Sc3BBi (Pm-3m)

Sc3BBi was modelled from Sc3BPb (Pm-3m) by replacing Pb by Bi.

PBEsol: plane-wave DFT (GPAW), gave the structure
MACE-MPA-0: machine-learned potential, relaxed for itself
r2SCAN+rVV10: meta-GGA DFT (VASP), relaxed for itself
PBE: plane-wave DFT (VASP), relaxed for itself

Computing times, on virtual CPUs of a shared server
Method | k-points | One run
PBEsol (GPAW) | 8×8×8 | 4.3 min on 2 CPUs
PBE (VASP) | 8×8×8 | not given
r2SCAN+rVV10 (VASP) | 8×8×8 | not given
MACE-MPA-0 | n/a | under 1 s on 1 CPU
One run is the wall time to compute the 5-atom cell from scratch, at fixed geometry with those k-points, plus any analysis of its bands, orbitals and charges, which differs between methods.

The density of states is a broadened average over interpolated bands, and can be 20% or more from the value at the Fermi level itself.

The crystal is cubic (Pm-3m). Its primitive cell in POSCAR format:
Sc3BBi
1.0
4.6272 0 0
0 4.6272 0
0 0 4.6272
B Sc Bi
1 3 1
Direct
0.5 0.5 0.5
0.5 0 0.5
0 0.5 0.5
0.5 0.5 0
0 0 0

At 0 K, PBEsol in the program VASP finds no imaginary vibration at the zone centre.

Property | Method and value
Formation energy (eV/atom) | PBEsol gives −0.615, MACE-MPA-0 gives −0.540
Volume per atom (Å³) | PBEsol gives 19.81, MACE-MPA-0 gives 20.49, r2SCAN+rVV10 gives 20.37, PBE gives 20.62
Bulk modulus (GPa) | PBEsol gives 85, MACE-MPA-0 gives 65, r2SCAN+rVV10 gives 84, PBE gives 78
Density of states at E_F (states/eV per atom) | PBEsol gives 0.53, r2SCAN+rVV10 gives 0.52, PBE gives 0.56
Shear modulus (GPa) | PBEsol gives 67, MACE-MPA-0 gives 50, r2SCAN+rVV10 gives 68, PBE gives 61
Debye temperature from elasticity (K) | PBEsol gives 407, MACE-MPA-0 gives 354, r2SCAN+rVV10 gives 412, PBE gives 392
Highest phonon at Γ (cm⁻¹) | MACE-MPA-0 gives 356

It has no band gap in PBEsol, and the states at the Fermi level are mainly Sc d. Local-orbital PBE in the program CP2K disagrees on the highest TO phonon at Γ, giving 487 cm⁻¹.